Trigonal FePtNi2 from first principles

The starting structure is that of Ni3Fe (R-3m), with 1/3 of the Ni replaced by Pt in one ordered arrangement.

VASP relaxed the cell in PBEsol, with PBE PAW potentials (Fe, Ni, Pt), a 450 eV cutoff, Gaussian smearing of 0.1 eV. A copy was also relaxed with the machine-learned potential SevenNet-l3i5.

Computing times, on virtual CPUs of a shared server
Method | k-points | One run
PBEsol (VASP) | 16×16×16 | 3.2 min on 4 CPUs
SevenNet-l3i5 | n/a | under 1 s on 1 CPU
One run is the wall time to compute the 4-atom cell from scratch, at fixed geometry with those k-points, plus any analysis of its bands, orbitals and charges, which differs between methods.

The density of states is a broadened average over interpolated bands, and can be 20% or more from the value at the Fermi level itself. The Fermi velocity is from interpolated bands, which at times puts it 10 to 20% too low. Bulk FePtNi2 was computed with parallel spins. At its relaxed geometry under PBEsol, the lower of two antiparallel starts ends within 15 meV per magnetic atom, so the true order is left open. The k-mesh alone can make changes of about 3% in the density of states, so its trend here is hardly resolved.

The crystal is trigonal, R-3m (No. 166, hexagonal axes), with a = 2.607 Å, c = 24.635 Å. Its sites are Fe 3a (0, 0, 0); Ni 6c (0, 0, 0.2552); Pt 3b (0, 0, 1/2).

Formation energy (eV/atom): PBEsol gives −0.004, SevenNet-l3i5 gives 0.027
Spin moment per atom (μB): PBEsol gives 1.06
Volume per atom (Å³): PBEsol gives 12.08, SevenNet-l3i5 gives 12.50
Bulk modulus (GPa): SevenNet-l3i5 gives 186
Density of states at E_F (states/eV per atom): PBEsol gives 1.05
Mean Fermi velocity (10⁵ m/s): PBEsol gives 3.2

It has no band gap in PBEsol, and the states at the Fermi level are mainly Ni d and Fe d.

At 0 K, SevenNet-l3i5 finds no imaginary vibration in a supercell of 64 atoms.